Relaxed structures: MgZnSe2

Films of MgZnSe2 with (10-10) faces were cut to different thicknesses. Each has the bulk's composition, and bare surfaces. Indices refer to the conventional cell of the ordered crystal (P63mc). The in-plane lattice was held at the bulk's, and all atoms relaxed.

The (10-10) surface of MgZnSe2 (P63mc), 3.5 Å film, relaxed in PBEsol (GPAW):
8
Lattice="4.0806 0 0 0 13.431 0 0 0 15.3575" pbc="T T F"
Se 2.04 10.962 6.428
Se 0 1.087 6.636
Zn 2.04 13.291 6.783
Mg 0 9.916 7.38
Mg 0 3.201 7.978
Zn 2.04 6.576 8.574
Se 0 7.802 8.722
Se 2.04 4.246 8.929

The (10-10) surface of MgZnSe2 (P63mc), 7.1 Å film, relaxed in PBEsol (GPAW):
16
Lattice="4.0806 0 0 0 13.431 0 0 0 18.8939" pbc="T T F"
Se 0 0.805 6.208
Zn 2.04 13.318 7.189
Mg 0 2.981 7.325
Se 2.04 10.92 7.265
Se 2.04 4.404 7.797
Mg 0 10.308 8.532
Zn 2.04 6.648 8.559
Se 0 7.697 9.198
Se 2.04 0.981 9.696
Zn 0 13.364 10.334
Mg 2.04 3.593 10.362
Se 0 11.12 11.097
Se 0 4.205 11.629
Mg 2.04 9.696 11.569
Zn 0 6.603 11.705
Se 2.04 7.521 12.686

The (10-10) surface of MgZnSe2 (P63mc), 10.6 Å film, relaxed in PBEsol (GPAW):
24
Lattice="4.0806 0 0 0 13.431 0 0 0 22.4302" pbc="T T F"
Se 0 0.75 6.198
Zn 2.04 13.023 6.775
Se 2.04 10.663 6.948
Mg 0 2.57 7.876
Se 2.04 4.23 7.935
Mg 0 10.374 8.343
Zn 2.04 6.515 8.513
Se 0 7.681 9.04
Se 2.04 1.139 9.848
Mg 2.04 3.635 10.488
Se 0 11.301 10.775
Zn 0 0.311 10.983
Zn 0 7.026 11.448
Se 0 4.585 11.655
Mg 2.04 10.35 11.942
Se 2.04 7.855 12.582
Se 0 0.965 13.39
Zn 2.04 13.231 13.917
Mg 0 3.658 14.087
Se 2.04 10.945 14.495
Mg 0 9.286 14.554
Se 2.04 3.948 15.482
Zn 2.04 6.308 15.655
Se 0 7.465 16.232
